Relaxed structures: Fe2CoNi

Films of Fe2CoNi with (110) faces were cut to different thicknesses. Each has the bulk's composition, and bare surfaces. The in-plane lattice was held at the bulk's, and all atoms relaxed.

Fe2CoNi (P4/mmm), spin-polarized, relaxed in PBE (GPAW):
{"group": "P4/mmm", "cell": {"a": 2.915, "c": 5.462}, "sites": [["Co", "1d", 0.5, 0.5, 0.5], ["Fe", "2g", 0, 0, 0.2505], ["Ni", "1c", 0.5, 0.5, 0]]}

The (110) surface of Fe2CoNi (P4/mmm), 4.1 Å film, spin-polarized, relaxed in PBE (GPAW):
8
Lattice="5.4564 0 0 0 4.1238 0 0 0 15.0607" pbc="T T F"
Fe 1.392 2.062 6.428
Fe 4.064 2.062 6.428
Ni 0 0 6.668
Co 2.728 0 6.666
Ni 0 2.062 8.393
Co 2.728 2.062 8.395
Fe 1.392 0 8.633
Fe 4.064 0 8.633

The (110) surface of Fe2CoNi (P4/mmm), 6.2 Å film, spin-polarized, relaxed in PBE (GPAW):
12
Lattice="5.4564 0 0 0 4.1238 0 0 0 17.1214" pbc="T T F"
Fe 1.397 2.062 6.458
Fe 4.06 2.062 6.458
Ni 0 0 6.601
Co 2.728 0 6.624
Fe 1.375 0 8.561
Fe 4.081 0 8.561
Ni 0 2.062 8.561
Co 2.728 2.062 8.561
Ni 0 0 10.52
Co 2.728 0 10.498
Fe 1.397 2.062 10.663
Fe 4.06 2.062 10.663

The (110) surface of Fe2CoNi (P4/mmm), 8.2 Å film, spin-polarized, relaxed in PBE (GPAW):
16
Lattice="5.4564 0 0 0 4.1238 0 0 0 19.1821" pbc="T T F"
Fe 1.409 2.062 6.395
Fe 4.048 2.062 6.395
Ni 0 0 6.634
Co 2.728 0 6.689
Ni 0 2.062 8.365
Co 2.728 2.062 8.509
Fe 1.346 0 8.638
Fe 4.111 0 8.638
Fe 1.346 2.062 10.544
Fe 4.111 2.062 10.544
Co 2.728 0 10.673
Ni 0 0 10.817
Ni 0 2.062 12.548
Co 2.728 2.062 12.493
Fe 1.409 0 12.787
Fe 4.048 0 12.787
